Relaxed structures: CdTe

Films of CdTe with (11-20) faces were cut to different thicknesses. Each has the bulk's composition, and bare surfaces. The in-plane lattice was held at the bulk's, and all atoms relaxed.

The (11-20) surface of CdTe (P63mc), 11.5 Å film, relaxed in PBEsol:
20
Lattice="7.5157 0 0 0 7.9378 0 0 0 22.1658" pbc="T T F"
Te 4.693 1.456 6.316
Te 0.935 6.481 6.316
Cd 7.253 0.876 7.095
Cd 3.495 7.061 7.095
Cd 3.852 2.584 8.721
Cd 0.094 5.354 8.721
Te 1.015 2.668 8.792
Te 4.772 5.27 8.792
Cd 0.088 1.337 11.083
Te 4.771 1.332 11.083
Te 1.014 6.606 11.083
Cd 3.846 6.6 11.083
Cd 3.852 2.584 13.445
Te 1.015 2.668 13.374
Te 4.772 5.27 13.374
Cd 0.094 5.354 13.445
Cd 7.253 0.876 15.07
Cd 3.495 7.061 15.07
Te 4.693 1.456 15.85
Te 0.935 6.481 15.85
